Relaxed structures: Ta4FeP

In Ta4FeP, one Fe atom in 4 was replaced by Ni, Zn or Pt. All runs used one cell of 24 atoms, in which the atoms and the lattice relaxed.

Ta4FeP (P4/mcc), relaxed in r2SCAN+rVV10:
{"group": "P4/mcc", "cell": {"a": 6.059, "c": 5.056}, "sites": [["Fe", "2a", 0, 0, 0.25], ["P", "2c", 0.5, 0.5, 0.25], ["Ta", "8m", 0.1565, 0.3298, 0]]}

Ni substituting for Fe in Ta4FeP (P4/mcc), 1 in 4, relaxed in r2SCAN:
{"group": "I422", "cell": {"a": 8.622, "c": 10.037}, "sites": [["Fe", "2a", 0, 0, 0], ["Fe", "4e", 0, 0, 0.2536], ["Ni", "2b", 0, 0, 0.5], ["P", "4c", 0, 0.5, 0], ["P", "4d", 0, 0.5, 0.25], ["Ta", "16k", 0.0861, 0.2428, 0.1257], ["Ta", "16k", 0.0881, 0.2452, 0.6251]]}

Ni substituting for Fe in Ta4FeP (P4/mcc), 1 in 4, relaxed in PBEsol:
{"group": "I422", "cell": {"a": 8.583, "c": 9.966}, "sites": [["Fe", "2a", 0, 0, 0], ["Fe", "4e", 0, 0, 0.2527], ["Ni", "2b", 0, 0, 0.5], ["P", "4c", 0, 0.5, 0], ["P", "4d", 0, 0.5, 0.25], ["Ta", "16k", 0.0864, 0.2438, 0.1256], ["Ta", "16k", 0.088, 0.2456, 0.6252]]}

Ni substituting for Fe in Ta4FeP (P4/mcc), 1 in 4, relaxed in r2SCAN+rVV10:
{"group": "I422", "cell": {"a": 8.6, "c": 10.01}, "sites": [["Fe", "2a", 0, 0, 0], ["Fe", "4e", 0, 0, 0.2535], ["Ni", "2b", 0, 0, 0.5], ["P", "4c", 0, 0.5, 0], ["P", "4d", 0, 0.5, 0.25], ["Ta", "16k", 0.0862, 0.243, 0.1257], ["Ta", "16k", 0.0882, 0.2453, 0.6251]]}

Ni substituting for Fe in Ta4FeP (P4/mcc), 1 in 4, relaxed in HSE06:
{"group": "I422", "cell": {"a": 8.598, "c": 10.062}, "sites": [["Fe", "2a", 0, 0, 0], ["Fe", "4e", 0, 0, 0.2548], ["Ni", "2b", 0, 0, 0.5], ["P", "4c", 0, 0.5, 0], ["P", "4d", 0, 0.5, 0.25], ["Ta", "16k", 0.0849, 0.241, 0.1262], ["Ta", "16k", 0.0883, 0.245, 0.6246]]}

Zn substituting for Fe in Ta4FeP (P4/mcc), 1 in 4, relaxed in r2SCAN:
{"group": "I422", "cell": {"a": 8.634, "c": 10.068}, "sites": [["Fe", "2a", 0, 0, 0], ["Fe", "4e", 0, 0, 0.2515], ["P", "4c", 0, 0.5, 0], ["P", "4d", 0, 0.5, 0.25], ["Ta", "16k", 0.0868, 0.2438, 0.1242], ["Ta", "16k", 0.0874, 0.2491, 0.6283], ["Zn", "2b", 0, 0, 0.5]]}

Zn substituting for Fe in Ta4FeP (P4/mcc), 1 in 4, relaxed in PBEsol:
{"group": "I422", "cell": {"a": 8.598, "c": 9.985}, "sites": [["Fe", "2a", 0, 0, 0], ["Fe", "4e", 0, 0, 0.2506], ["P", "4c", 0, 0.5, 0], ["P", "4d", 0, 0.5, 0.25], ["Ta", "16k", 0.0871, 0.245, 0.1242], ["Ta", "16k", 0.0875, 0.2494, 0.6283], ["Zn", "2b", 0, 0, 0.5]]}

Zn substituting for Fe in Ta4FeP (P4/mcc), 1 in 4, relaxed in r2SCAN+rVV10:
{"group": "I422", "cell": {"a": 8.613, "c": 10.037}, "sites": [["Fe", "2a", 0, 0, 0], ["Fe", "4e", 0, 0, 0.2515], ["P", "4c", 0, 0.5, 0], ["P", "4d", 0, 0.5, 0.25], ["Ta", "16k", 0.0869, 0.244, 0.1243], ["Ta", "16k", 0.0875, 0.2491, 0.6282], ["Zn", "2b", 0, 0, 0.5]]}

Zn substituting for Fe in Ta4FeP (P4/mcc), 1 in 4, relaxed in HSE06:
{"group": "I422", "cell": {"a": 8.609, "c": 10.111}, "sites": [["Fe", "2a", 0, 0, 0], ["Fe", "4e", 0, 0, 0.2523], ["P", "4c", 0, 0.5, 0], ["P", "4d", 0, 0.5, 0.25], ["Ta", "16k", 0.0854, 0.2412, 0.1251], ["Ta", "16k", 0.0876, 0.2502, 0.6277], ["Zn", "2b", 0, 0, 0.5]]}

Pt substituting for Fe in Ta4FeP (P4/mcc), 1 in 4, relaxed in r2SCAN:
{"group": "I422", "cell": {"a": 8.657, "c": 10.139}, "sites": [["Fe", "2a", 0, 0, 0], ["Fe", "4e", 0, 0, 0.2499], ["P", "4c", 0, 0.5, 0], ["P", "4d", 0, 0.5, 0.25], ["Pt", "2b", 0, 0, 0.5], ["Ta", "16k", 0.0857, 0.2414, 0.1263], ["Ta", "16k", 0.0893, 0.2519, 0.628]]}

Pt substituting for Fe in Ta4FeP (P4/mcc), 1 in 4, relaxed in PBEsol:
{"group": "I422", "cell": {"a": 8.622, "c": 10.058}, "sites": [["Fe", "2a", 0, 0, 0], ["Fe", "4e", 0, 0, 0.2491], ["P", "4c", 0, 0.5, 0], ["P", "4d", 0, 0.5, 0.25], ["Pt", "2b", 0, 0, 0.5], ["Ta", "16k", 0.0859, 0.2427, 0.1261], ["Ta", "16k", 0.0894, 0.2523, 0.628]]}

Pt substituting for Fe in Ta4FeP (P4/mcc), 1 in 4, relaxed in r2SCAN+rVV10:
{"group": "I422", "cell": {"a": 8.637, "c": 10.108}, "sites": [["Fe", "2a", 0, 0, 0], ["Fe", "4e", 0, 0, 0.2498], ["P", "4c", 0, 0.5, 0], ["P", "4d", 0, 0.5, 0.25], ["Pt", "2b", 0, 0, 0.5], ["Ta", "16k", 0.0859, 0.2417, 0.1262], ["Ta", "16k", 0.0894, 0.2519, 0.628]]}

Pt substituting for Fe in Ta4FeP (P4/mcc), 1 in 4, relaxed in HSE06:
{"group": "I422", "cell": {"a": 8.636, "c": 10.162}, "sites": [["Fe", "2a", 0, 0, 0], ["Fe", "4e", 0, 0, 0.2506], ["P", "4c", 0, 0.5, 0], ["P", "4d", 0, 0.5, 0.25], ["Pt", "2b", 0, 0, 0.5], ["Ta", "16k", 0.0844, 0.2392, 0.1271], ["Ta", "16k", 0.0896, 0.252, 0.6269]]}
